Orthorhombic Ca8Zn6CdGa from first principles

Ca8Zn6CdGa was derived from Ca4Zn3In (I4/mmm) by replacing 50% of the In by Cd in an ordered pattern, then replacing In by Ga.

r2SCAN: meta-GGA DFT (VASP), gave the structure
PBEsol: plane-wave DFT (GPAW), relaxed for itself
PET-OMat-S: machine-learned potential, relaxed for itself

Computing times, on virtual CPUs of a shared Intel Xeon server
Method | k-points | One run
r2SCAN (VASP) | 4×5×5 | not given
PBEsol (GPAW) | 4×5×5 | 32 min on 8 CPUs
PET-OMat-S | n/a | under 1 s on 1 CPU
One run is the wall time to compute the 16-atom cell from scratch, at fixed geometry with those k-points, plus any analysis of its bands, orbitals and charges, which differs between methods.

The density of states is a broadened average over interpolated bands, and can be 20% or more from the value at the Fermi level itself.

The crystal is orthorhombic (Cmmm). Its primitive cell in POSCAR format:
Ca8Zn6CdGa
1.0
-5.1681 5.1681 0
-5.2221 -5.2221 0
2.611 2.611 7.3607
Ca Zn Cd Ga
8 6 1 1
Direct
0.7465 0.372 0.2528
0.2535 0.8808 0.2528
0.7465 0.1192 0.7472
0.2535 0.628 0.7472
0.7465 0.8808 0.2528
0.2535 0.372 0.2528
0.7465 0.628 0.7472
0.2535 0.1192 0.7472
0 0 0
0.5 0.5 0
0 0.2518 0.5037
0.5 0.7475 0.495
0.5 0.2525 0.505
0 0.7482 0.4963
0 0.5 0
0.5 0 0

At 0 K, PET-OMat-S finds no imaginary vibration at the zone centre.

Property | r2SCAN | PBEsol | PET-OMat-S
Formation energy (eV/atom) | −0.279 | −0.248 | −0.287
Volume per atom (Å³) | 24.83 | 24.05 | 25.41
Bulk modulus (GPa) | n/a | n/a | 32
Density of states within 0.4 eV of E_F (states/eV per atom) | 0.60 | 0.64 | n/a

It has no band gap in r2SCAN, and the states at the Fermi level are mainly Ca d and Zn p.